Relaxed structures: Nb2WMo2

In Nb2WMo2, a fraction x of the Mo atoms was replaced by Ta. Every composition used one cell of 10 atoms with 4 of these sites, and the atoms and the lattice relaxed.

Nb2WMo2 (Fmm2), relaxed in r2SCAN (VASP):
{"group": "Fmm2", "cell": {"a": 3.201, "b": 4.545, "c": 22.788}, "sites": [["Mo", "4a", 0, 0, 0.3961], ["Mo", "4a", 0, 0, 0.8004], ["Nb", "4a", 0, 0, 0.6032], ["Nb", "4a", 0, 0, 0.9961], ["W", "4a", 0, 0, 0.2042]]}

Nb4W2TaMo3 (Amm2), relaxed in PBE (VASP):
{"group": "Amm2", "cell": {"a": 3.224, "b": 4.565, "c": 23.001}, "sites": [["Mo", "2a", 0, 0, 0.2022], ["Mo", "2a", 0, 0, 0.6044], ["Mo", "2b", 0.5, 0, 0.7003], ["Nb", "2a", 0, 0, 0.0004], ["Nb", "2a", 0, 0, 0.3965], ["Nb", "2b", 0.5, 0, 0.5036], ["Nb", "2b", 0.5, 0, 0.8959], ["Ta", "2b", 0.5, 0, 0.1042], ["W", "2a", 0, 0, 0.7965], ["W", "2b", 0.5, 0, 0.2961]]}

Nb2WTaMo (Amm2), relaxed in PBE (VASP):
{"group": "Amm2", "cell": {"a": 3.237, "b": 4.569, "c": 23.188}, "sites": [["Mo", "2a", 0, 0, 0.2025], ["Mo", "2a", 0, 0, 0.6016], ["Nb", "2a", 0, 0, 0.3972], ["Nb", "2a", 0, 0, 0.9994], ["Nb", "2b", 0.5, 0, 0.5038], ["Nb", "2b", 0.5, 0, 0.896], ["Ta", "2b", 0.5, 0, 0.104], ["Ta", "2b", 0.5, 0, 0.7], ["W", "2a", 0, 0, 0.7991], ["W", "2b", 0.5, 0, 0.2964]]}

Nb4W2Ta3Mo (Amm2), relaxed in PBE (VASP):
{"group": "Amm2", "cell": {"a": 3.253, "b": 4.63, "c": 23.131}, "sites": [["Mo", "2b", 0.5, 0, 0.703], ["Nb", "2a", 0, 0, 0.3957], ["Nb", "2a", 0, 0, 0.9993], ["Nb", "2b", 0.5, 0, 0.5006], ["Nb", "2b", 0.5, 0, 0.8968], ["Ta", "2a", 0, 0, 0.2028], ["Ta", "2a", 0, 0, 0.605], ["Ta", "2b", 0.5, 0, 0.1], ["W", "2a", 0, 0, 0.7973], ["W", "2b", 0.5, 0, 0.2995]]}

Nb2WTa2 (Fmm2), relaxed in r2SCAN (VASP):
{"group": "Fmm2", "cell": {"a": 3.264, "b": 4.654, "c": 23.096}, "sites": [["Nb", "4a", 0, 0, 0.0008], ["Nb", "4a", 0, 0, 0.6037], ["Ta", "4a", 0, 0, 0.3988], ["Ta", "4a", 0, 0, 0.7965], ["W", "4a", 0, 0, 0.2002]]}

Nb2WTa2 (Fmm2), relaxed in PBE (VASP):
{"group": "Fmm2", "cell": {"a": 3.272, "b": 4.67, "c": 23.164}, "sites": [["Nb", "4a", 0, 0, 0.0008], ["Nb", "4a", 0, 0, 0.6034], ["Ta", "4a", 0, 0, 0.399], ["Ta", "4a", 0, 0, 0.7967], ["W", "4a", 0, 0, 0.2001]]}
